Relaxed structures: PdFe3

Films of PdFe3 with (110) faces were cut to different thicknesses. Each has the bulk's composition, and bare surfaces. The in-plane lattice was held at the bulk's, and all atoms relaxed.

The (110) surface of PdFe3 (Fm-3m), 4.1 Å film, spin-polarized, relaxed in PBEsol (Quantum ESPRESSO):
8
Lattice="4.1291 0 0 0 5.8395 0 0 0 15.0631" pbc="T T F"
Pd 2.065 2.92 6.413
Fe 0 1.375 6.536
Fe 0 4.465 6.536
Fe 2.065 0 6.703
Fe 0 2.92 8.361
Fe 2.065 1.545 8.527
Fe 2.065 4.295 8.527
Pd 0 0 8.65

The (110) surface of PdFe3 (Fm-3m), 6.2 Å film, spin-polarized, relaxed in PBEsol (Quantum ESPRESSO):
12
Lattice="4.1291 0 0 0 5.8395 0 0 0 17.1262" pbc="T T F"
Fe 0 1.42 6.509
Pd 2.065 2.92 6.481
Fe 0 4.419 6.509
Fe 2.065 0 6.619
Pd 0 0 8.563
Fe 2.065 1.49 8.563
Fe 0 2.92 8.563
Fe 2.065 4.349 8.563
Fe 2.065 0 10.507
Fe 0 1.42 10.617
Pd 2.065 2.92 10.645
Fe 0 4.419 10.617

The (110) surface of PdFe3 (Fm-3m), 8.3 Å film, spin-polarized, relaxed in PBEsol (Quantum ESPRESSO):
16
Lattice="4.1291 0 0 0 5.8395 0 0 0 19.1893" pbc="T T F"
Pd 2.065 2.92 6.445
Fe 0 1.413 6.546
Fe 0 4.427 6.546
Fe 2.065 0 6.591
Fe 2.065 1.466 8.504
Fe 0 2.92 8.537
Fe 2.065 4.373 8.504
Pd 0 0 8.635
Pd 2.065 2.92 10.555
Fe 2.065 0 10.653
Fe 0 1.454 10.685
Fe 0 4.386 10.685
Fe 2.065 1.507 12.644
Fe 0 2.92 12.598
Fe 2.065 4.332 12.644
Pd 0 0 12.744
